Relaxed structures: Pt3IrSi4

Biaxial strain was applied to Pt3IrSi4 in the (001) plane. Positive strain is tensile. Indices refer to the conventional cell of the ordered crystal (Pm). The atoms and the rest of the lattice relaxed, so that the only stress is the imposed one.

Pt3IrSi4 (Pm), -3% biaxial strain in the (001) plane, relaxed in PBE (VASP):
{"group": "Pm", "cell": {"a": 5.386, "b": 3.502, "c": 6.195, "beta": 90.3}, "sites": [["Ir", "1b", 0.4997, 0.5, 0.6961], ["Pt", "1a", 0.4993, 0, 0.3064], ["Pt", "1a", 0.998, 0, 0.1938], ["Pt", "1b", 0.9989, 0.5, 0.8049], ["Si", "1a", 0.1877, 0, 0.582], ["Si", "1a", 0.6712, 0, 0.9191], ["Si", "1b", 0.3266, 0.5, 0.0725], ["Si", "1b", 0.8185, 0.5, 0.4253]]}

Pt3IrSi4 (Pm), +1.5% biaxial strain in the (001) plane, relaxed in PBE (VASP):
{"group": "Pm", "cell": {"a": 5.636, "b": 3.664, "c": 5.944, "beta": 90.42}, "sites": [["Ir", "1b", 0.5049, 0.5, 0.6956], ["Pt", "1a", 0.4937, 0, 0.3057], ["Pt", "1a", 0.9913, 0, 0.1956], ["Pt", "1b", 0.0045, 0.5, 0.805], ["Si", "1a", 0.1891, 0, 0.5903], ["Si", "1a", 0.6701, 0, 0.9112], ["Si", "1b", 0.329, 0.5, 0.0787], ["Si", "1b", 0.8173, 0.5, 0.4179]]}

Pt3IrSi4 (Pm), +3% biaxial strain in the (001) plane, relaxed in PBE (VASP):
{"group": "Pm", "cell": {"a": 5.719, "b": 3.718, "c": 5.869, "beta": 90.47}, "sites": [["Ir", "1b", 0.5078, 0.5, 0.6954], ["Pt", "1a", 0.4906, 0, 0.3058], ["Pt", "1a", 0.9875, 0, 0.1956], ["Pt", "1b", 0.008, 0.5, 0.8053], ["Si", "1a", 0.1885, 0, 0.5924], ["Si", "1a", 0.669, 0, 0.9089], ["Si", "1b", 0.3309, 0.5, 0.0805], ["Si", "1b", 0.8177, 0.5, 0.4161]]}

Pt3IrSi4 (Pm), +3% biaxial strain in the (001) plane, other dimensions held, relaxed in PBE (VASP):
{"group": "Pm", "cell": {"a": 5.719, "b": 3.718, "c": 6.022, "beta": 90.38}, "sites": [["Ir", "1b", 0.5102, 0.5, 0.6973], ["Pt", "1a", 0.4875, 0, 0.3044], ["Pt", "1a", 0.9842, 0, 0.1968], ["Pt", "1b", 0.0105, 0.5, 0.8035], ["Si", "1a", 0.1913, 0, 0.5909], ["Si", "1a", 0.6713, 0, 0.9105], ["Si", "1b", 0.329, 0.5, 0.0781], ["Si", "1b", 0.8158, 0.5, 0.4184]]}
